Relaxed structures: Ca2In8Ga

One point defect at a time was put into Ca2In8Ga: In vacancy (site 2 of 3); C interstitial. The perfect cell has 33 atoms. Its lattice was held, and the atoms relaxed.

Ca2In8Ga (P4/mmm), relaxed in r2SCAN:
{"group": "P4/mmm", "cell": {"a": 4.806, "c": 12.296}, "sites": [["Ca", "2g", 0, 0, 0.3144], ["Ga", "1a", 0, 0, 0], ["In", "2e", 0, 0.5, 0.5], ["In", "2h", 0.5, 0.5, 0.3113], ["In", "4i", 0, 0.5, 0.131]]}

Ca2In8Ga (started in P4/mmm), relaxed in PBEsol (doubtful: it relaxed to a cell whose proportions differ from the given one's by over 8%):
{"group": "Cmmm", "cell": {"a": 6.729, "b": 6.731, "c": 12.195}, "sites": [["Ca", "4k", 0, 0, 0.3145], ["Ga", "2a", 0, 0, 0], ["In", "4f", 0.25, 0.25, 0.5], ["In", "4l", 0, 0.5, 0.314], ["In", "8m", 0.25, 0.25, 0.132]]}

A neutral In vacancy (site 2 of 3) in Ca2In8Ga (P4/mmm), 33-atom cell, relaxed in r2SCAN:
{"group": "Cmm2", "cell": {"a": 6.796, "b": 20.389, "c": 12.296}, "sites": [["Ca", "2b", 0, 0.5, 0.3128], ["Ca", "2b", 0, 0.5, 0.6846], ["Ca", "4e", 0, 0.1662, 0.3139], ["Ca", "4e", 0, 0.1675, 0.6859], ["Ga", "2b", 0, 0.5, 0.9983], ["Ga", "4e", 0, 0.1684, 0.0013], ["In", "2a", 0, 0, 0.2976], ["In", "4c", 0.25, 0.25, 0.1353], ["In", "4c", 0.25, 0.25, 0.5003], ["In", "4c", 0.25, 0.25, 0.8705], ["In", "4e", 0, 0.3347, 0.3225], ["In", "4e", 0, 0.3365, 0.6892], ["In", "8f", 0.2351, 0.0791, 0.8675], ["In", "8f", 0.2403, 0.0809, 0.4998], ["In", "8f", 0.2437, 0.4145, 0.1287]]}

A neutral In vacancy (site 2 of 3) in Ca2In8Ga (P4/mmm), 33-atom cell, relaxed in PBEsol (doubtful: it relaxed to a cell whose proportions differ from the given one's by over 8%):
{"group": "Cmm2", "cell": {"a": 6.729, "b": 20.192, "c": 12.195}, "sites": [["Ca", "2b", 0, 0.5, 0.3132], ["Ca", "2b", 0, 0.5, 0.6849], ["Ca", "4e", 0, 0.1661, 0.3146], ["Ca", "4e", 0, 0.1673, 0.6857], ["Ga", "2b", 0, 0.5, 0.9984], ["Ga", "4e", 0, 0.168, 0.0006], ["In", "2a", 0, 0, 0.3019], ["In", "4c", 0.25, 0.25, 0.1357], ["In", "4c", 0.25, 0.25, 0.5004], ["In", "4c", 0.25, 0.25, 0.8691], ["In", "4e", 0, 0.3347, 0.3231], ["In", "4e", 0, 0.3359, 0.6857], ["In", "8f", 0.2375, 0.0797, 0.8663], ["In", "8f", 0.2407, 0.0807, 0.5007], ["In", "8f", 0.2448, 0.4148, 0.1298]]}

A neutral C interstitial in Ca2In8Ga (P4/mmm), 33-atom cell, relaxed in r2SCAN:
34
Lattice="-4.8058 -4.8058 0 -9.6116 4.8058 0 0 0 -12.2962" pbc="T T T"
Ga -4.835 -0.01 -11.759
In -12.043 -0.009 -10.683
In -9.64 2.393 -10.683
In -4.817 -2.54 -10.639
In -9.658 -2.285 -10.639
In -7.365 0.008 -10.639
In -2.305 -0.027 -10.639
In -7.237 -2.413 -8.463
In -2.425 -2.419 -8.473
Ca -4.835 -0.01 -8.518
In -7.244 2.4 -8.473
Ca -9.666 0.015 -8.372
Ca -9.615 4.771 -8.372
In -4.842 -2.4 -6.172
In -7.225 -0.017 -6.172
In -2.445 -0.002 -6.172
In -4.827 2.38 -6.172
In -12.043 -0.01 -6.099
In -9.64 2.393 -6.099
In -7.238 -2.413 -3.895
Ca -9.608 -0.042 -3.861
Ca -4.835 -0.01 -3.91
Ca -0.061 0.022 -3.861
In -12.029 2.379 -3.841
In -7.252 2.407 -3.841
In -4.831 -2.383 -1.655
In -7.208 -0.006 -1.655
In -2.462 -0.013 -1.656
In -4.838 2.363 -1.656
In -12.043 -0.01 -1.632
In -9.641 2.393 -1.632
C -4.835 -0.01 -1.448
Ga -9.655 0.005 -0.04
Ga -9.626 4.782 -0.04

A neutral C interstitial in Ca2In8Ga (P4/mmm), 33-atom cell, relaxed in PBEsol (doubtful: it relaxed to a cell whose proportions differ from the given one's by over 8%):
34
Lattice="-4.7583 -4.7583 0 -9.5182 4.7599 0 0 0 -12.1954" pbc="T T T"
Ga -4.787 -0.009 -11.662
In -11.926 -0.008 -10.582
In -9.546 2.371 -10.582
In -4.767 -2.514 -10.536
In -9.567 -2.263 -10.536
In -7.292 0.012 -10.536
In -2.283 -0.03 -10.536
Ca -4.787 -0.009 -8.452
In -7.166 -2.388 -8.373
In -2.402 -2.394 -8.366
In -7.172 2.376 -8.366
Ca -9.573 0.018 -8.302
Ca -9.52 4.724 -8.302
In -4.795 -2.375 -6.125
In -11.926 -0.008 -6.054
In -7.153 -0.017 -6.125
In -2.421 -0.001 -6.125
In -9.547 2.371 -6.054
In -4.779 2.357 -6.125
In -7.166 -2.388 -3.884
Ca -4.787 -0.009 -3.88
In -2.399 -2.397 -3.841
Ca -9.516 -0.039 -3.838
Ca -0.059 0.021 -3.838
In -7.175 2.379 -3.841
In -4.784 -2.369 -1.646
In -11.926 -0.007 -1.635
In -7.147 -0.006 -1.646
In -2.427 -0.013 -1.646
In -9.545 2.371 -1.635
In -4.792 2.351 -1.646
C -4.787 -0.008 -1.446
Ga -9.564 0.008 -0.038
Ga -9.53 4.733 -0.038
